Nb2SSe3 (P-6m2)

This crystal was built from W2SSe3 (P-6m2; itself made from WSe2 by substitution) by replacing W by Nb.

Method
The geometry is from PBE+D3(BJ) (420 eV cutoff) under symmetry constraints.

Computing times, on virtual CPUs of a shared Intel Xeon (Granite Rapids) server
Method | k-points | One run
PBE+D3(BJ) | 11×11×1 | 1.8 min on 1 CPU
HSEsol | 6×6×1 | 3.1 min on 2 CPUs
One run is the wall time to compute the 12-atom cell from scratch, at fixed geometry with those k-points, plus any analysis of its bands, orbitals and charges, which differs between methods.

The density of states is a broadened average over interpolated bands, and can be 20% or more from the value at the Fermi level itself. The orbitals' densities at the program's own Fermi level add up to more than the PBE+D3(BJ) density of states. Two such values in three are over 10% too low, and some by half. The formation energy's elemental references include the S8 molecule.

Structure
The crystal is hexagonal (P-6m2). Its primitive cell in fractional coordinates:
a, b, c = 3.398, 3.398, 24.777 Å; α, β, γ = 90°, 90°, 120°
S 0 0 0.1837
S 0 0 0.8163
Se 0 0 0.3134
Se 0.3333 0.6667 0.0682
Se 0.3333 0.6667 0.9318
Se 0.3333 0.6667 0.5682
Se 0 0 0.6866
Se 0.3333 0.6667 0.4318
Nb 0.3333 0.6667 0.2441
Nb 0 0 0
Nb 0.3333 0.6667 0.7559
Nb 0 0 0.5

Properties
Formation energy (eV/atom): PBE+D3(BJ) gives −0.926
Volume per atom (Å³): PBE+D3(BJ) gives 20.64
Density of states within 0.4 eV of E_F (states/eV per atom): PBE+D3(BJ) gives 0.71
Highest phonon at Γ (cm⁻¹): PBE+D3(BJ) gives 363

It has no band gap in PBE+D3(BJ), and the states at the Fermi level are mainly Nb d and Se p. The tight-binding model GFN1-xTB disagrees on the volume per atom, giving 17.18 Å³.

Stability
At 0 K, PBE+D3(BJ) finds no imaginary vibration at the zone centre.